Relaxed structures: WMoSe4

In WMoSe4, one W atom in 4 was replaced by Sc or Ta. All runs used one cell of 24 atoms, in which the atoms and the lattice relaxed.

Sc substituting for W in WMoSe4 (P-6m2), 1 in 4, spin-polarized, relaxed in rev-vdW-DF2 (VASP):
{"group": "P-6m2", "cell": {"a": 6.697, "c": 12.922}, "sites": [["Mo", "1b", 0, 0, 0.5], ["Mo", "3k", 0.5001, 0.0002, 0.5], ["Sc", "1c", "1/3", "2/3", 0], ["Se", "2g", 0, 0, 0.1228], ["Se", "2h", "1/3", "2/3", 0.3717], ["Se", "6n", 0.3333, 0.1667, 0.3714], ["Se", "6n", 0.5029, 0.0057, 0.1338], ["W", "3j", 0.351, 0.1755, 0]]}

Ta substituting for W in WMoSe4 (P-6m2), 1 in 4, spin-polarized, relaxed in rev-vdW-DF2 (VASP):
{"group": "P-6m2", "cell": {"a": 6.651, "c": 12.934}, "sites": [["Mo", "1b", 0, 0, 0.5], ["Mo", "3k", 0.5, 0, 0.5], ["Se", "2g", 0, 0, 0.129], ["Se", "2h", "1/3", "2/3", 0.371], ["Se", "6n", 0.3334, 0.1667, 0.371], ["Se", "6n", 0.5017, 0.0035, 0.1307], ["Ta", "1c", "1/3", "2/3", 0], ["W", "3j", 0.3344, 0.1672, 0]]}
